Crystal record: AgAuPdSn (Pmn21)

This crystal was modelled from AgCuPdSn (Pmn21; itself made from Ag3Sn by substitution) by replacing Cu by Au.

Method
Structure relaxed by PBEsol in the program GPAW. Relaxed separately: the machine-learned potential MACE-MPA-0 and rSCAN (GPAW).

Computing times, on virtual CPUs of a shared server
Method | k-points | One run
PBEsol (GPAW) | 8×7×6 | 2.8 min on 6 CPUs
rSCAN (GPAW) | 8×7×6 | 5.4 min on 8 CPUs
MACE-MPA-0 | n/a | under 1 s on 1 CPU
One run is the wall time to compute the 8-atom cell from scratch, at fixed geometry with those k-points, plus any analysis of its bands, orbitals and charges, which differs between methods.

The density of states is a broadened average over interpolated bands, and can be 20% or more from the value at the Fermi level itself.

Properties
Formation energy (eV/atom): PBEsol gives −0.239, MACE-MPA-0 gives −0.212
Volume per atom (Å³): PBEsol gives 17.30, MACE-MPA-0 gives 18.35, rSCAN gives 17.80
Bulk modulus (GPa): MACE-MPA-0 gives 94
Density of states within 0.4 eV of E_F (states/eV per atom): PBEsol gives 0.38, rSCAN gives 0.36

It has no band gap in PBEsol. LAK in the program VASP has no result, as it relaxes the crystal to another structure.

Stability
At 0 K, MACE-MPA-0 finds no imaginary vibration in a supercell of 64 atoms.

Structure
The crystal is orthorhombic (Pmn21). Its primitive cell in extended XYZ format, in Å:
8
Lattice="4.6758 0 0 0 5.0331 0 0 0 5.881" pbc="T T T"
Au 2.338 1.659 0.012
Au 0 3.374 2.953
Pd 0 0.869 4.401
Pd 2.338 4.164 1.461
Ag 2.338 4.231 4.413
Ag 0 0.802 1.473
Sn 0 3.403 5.876
Sn 2.338 1.63 2.935